Relaxed structures: InSbSe

In InSbSe, one Se atom in 12 (site 2 of 2) was replaced by Te or Bi. All runs used one cell of 36 atoms, in which the atoms and the lattice relaxed.

InSbSe (Cm), relaxed in r2SCAN+D3(BJ) (VASP):
{"group": "Cm", "cell": {"a": 15.983, "b": 4.066, "c": 6.811, "beta": 114.25}, "sites": [["In", "2a", 0.4897, 0, 0.4505], ["In", "2a", 0.4996, 0.5, 0.9992], ["Sb", "2a", 0.1809, 0.5, 0.5589], ["Sb", "2a", 0.1877, 0, 0.2713], ["Se", "2a", 0.3939, 0.5, 0.2146], ["Se", "2a", 0.4206, 0, 0.7415]]}

Te substituting for Se (site 2 of 2) in InSbSe (Cm), 1 in 12, relaxed in r2SCAN+D3(BJ) (VASP):
36
Lattice="5.189 -6.1188 6.2102 -5.189 -6.1188 -6.2102 5.6838 0 -12.4723" pbc="T T T"
Sb 3.464 -8.17 -14.22
Sb 3.464 -4.067 -14.22
Te 0.159 -6.119 -13.682
In -2.362 -6.119 -12.394
Se 6.191 -10.179 -10.891
Se 6.171 -6.119 -10.867
Se 6.191 -2.059 -10.891
Sb 1.491 -6.119 -9.675
In 4.285 -10.152 -9.059
In 4.285 -2.085 -9.059
In 4.255 -6.119 -9.046
Sb 8.64 -6.119 -7.992
Sb 0.602 -8.169 -7.897
Sb 0.602 -4.069 -7.897
Se 5.141 -8.13 -7.574
Se 5.141 -4.108 -7.574
Se -2.89 -6.119 -7.531
In 10.862 -6.119 -6.266
In 2.855 -8.16 -6.219
In 2.855 -4.078 -6.219
Se 3.36 -10.188 -4.594
Se 3.377 -6.119 -4.618
Se 3.36 -2.05 -4.594
Sb 6.71 -8.17 -3.49
Sb -1.308 -6.119 -3.518
Sb 6.71 -4.067 -3.49
In 1.446 -10.194 -2.788
In 1.443 -6.119 -2.823
In 1.446 -2.044 -2.788
Sb 5.807 -6.119 -1.719
Se 2.302 -8.143 -1.336
Se 2.302 -4.094 -1.336
In -0.004 -8.146 -0.021
In -0.004 -4.092 -0.021
Sb 3.899 -8.144 2.699
Sb 3.899 -4.094 2.699

Te substituting for Se (site 2 of 2) in InSbSe (Cm), 1 in 12, relaxed in rev-vdW-DF2 (VASP):
36
Lattice="5.1082 -6.1521 6.2022 -5.1082 -6.1521 -6.2022 5.7015 0 -12.5449" pbc="T T T"
Sb 3.452 -8.221 -14.311
Sb 3.452 -4.083 -14.311
Te 0.278 -6.152 -13.695
Se 6.25 -10.235 -10.935
Se 6.228 -6.152 -10.912
Se 6.25 -2.069 -10.935
Sb 1.49 -6.152 -9.751
In 4.301 -10.208 -9.103
In 4.273 -6.152 -9.088
In 4.301 -2.096 -9.103
Sb 8.55 -6.152 -8.093
Sb 0.579 -8.214 -7.949
Sb 0.579 -4.09 -7.949
Se 5.189 -8.176 -7.595
Se 5.189 -4.128 -7.595
Se -2.768 -6.152 -7.508
In 2.857 -8.206 -6.253
In 10.794 -6.152 -6.344
In 2.857 -4.098 -6.253
Se 3.407 -10.247 -4.608
Se 3.418 -6.152 -4.63
Se 3.407 -2.057 -4.608
Sb 6.628 -8.219 -3.582
Sb -1.322 -6.152 -3.558
Sb 6.628 -4.085 -3.582
In 1.456 -10.25 -2.795
In 1.447 -6.152 -2.829
In 1.456 -2.054 -2.795
Sb 5.699 -6.152 -1.792
Se 2.341 -8.187 -1.322
Se 2.341 -4.117 -1.322
In -0.009 -8.192 -0.018
In 7.927 -6.152 -0.021
In -0.009 -4.113 -0.018
Sb 3.814 -8.186 2.643
Sb 3.814 -4.119 2.643

Bi substituting for Se (site 2 of 2) in InSbSe (Cm), 1 in 12, relaxed in r2SCAN+D3(BJ) (VASP):
36
Lattice="5.138 -6.1537 6.0483 -5.138 -6.1537 -6.0483 5.9416 0 -12.3966" pbc="T T T"
In 0.857 -6.154 -18.375
Sb 3.743 -8.219 -14.036
Sb 3.743 -4.088 -14.036
Bi 0.666 -6.154 -13.205
In -2.111 -6.154 -12.333
Se 6.463 -10.233 -10.757
Se 6.45 -6.154 -10.756
Se 6.463 -2.074 -10.757
Sb 1.74 -6.154 -9.743
In 4.489 -6.154 -9.012
In 4.583 -10.306 -8.855
In 4.583 -2.002 -8.855
Sb 0.717 -8.242 -8.088
Sb 0.717 -4.065 -8.088
Sb 8.866 -6.154 -7.936
Se 5.248 -8.132 -7.471
Se 5.248 -4.175 -7.471
Se -2.805 -6.154 -7.365
In 2.879 -8.182 -6.266
In 2.879 -4.126 -6.266
Se 3.255 -10.216 -4.635
Se 3.316 -6.154 -4.634
Se 3.255 -2.092 -4.635
Sb 6.986 -8.192 -3.695
Sb 6.986 -4.115 -3.695
Sb -1.317 -6.154 -3.414
In 1.445 -6.154 -2.772
In 1.439 -10.247 -2.744
In 1.439 -2.061 -2.744
Sb 5.937 -6.154 -2.007
Se 2.337 -8.188 -1.314
Se 2.337 -4.119 -1.314
In 0.05 -8.207 0.035
In 0.05 -4.101 0.035
Sb 3.827 -8.174 2.65
Sb 3.827 -4.133 2.65

Bi substituting for Se (site 2 of 2) in InSbSe (Cm), 1 in 12, relaxed in rev-vdW-DF2 (VASP):
36
Lattice="5.0079 -6.1795 6.1402 -5.0079 -6.1795 -6.1402 5.7924 0 -12.5862" pbc="T T T"
Sb 3.548 -8.238 -14.463
Sb 3.548 -4.121 -14.463
Bi 0.775 -6.179 -13.373
In 5.726 -8.236 -12.618
In 5.726 -4.123 -12.618
In -2.057 -6.179 -12.447
Se 6.259 -10.269 -10.988
Se 6.245 -6.179 -10.983
Se 6.259 -2.09 -10.988
Sb 1.581 -6.179 -9.76
In 4.36 -6.179 -9.094
In 4.468 -10.372 -8.946
In 4.468 -1.987 -8.946
Sb 8.53 -6.179 -8.211
Sb 0.634 -8.281 -8.025
Sb 0.634 -4.078 -8.025
Se 5.249 -8.173 -7.576
Se 5.249 -4.186 -7.576
Se -2.689 -6.179 -7.449
In 10.758 -6.179 -6.437
In 2.894 -8.221 -6.281
In 2.894 -4.138 -6.281
Se 3.345 -10.279 -4.635
Se 3.42 -6.179 -4.628
Se 3.345 -2.08 -4.635
Sb 6.715 -8.263 -3.669
Sb -1.273 -6.179 -3.655
Sb 6.715 -4.096 -3.669
In 1.435 -10.294 -2.787
In 1.456 -6.179 -2.822
In 1.435 -2.065 -2.787
Sb 5.708 -6.179 -1.958
Se 2.311 -8.223 -1.309
Se 2.311 -4.136 -1.309
Sb 3.714 -8.178 2.533
Sb 3.714 -4.181 2.533
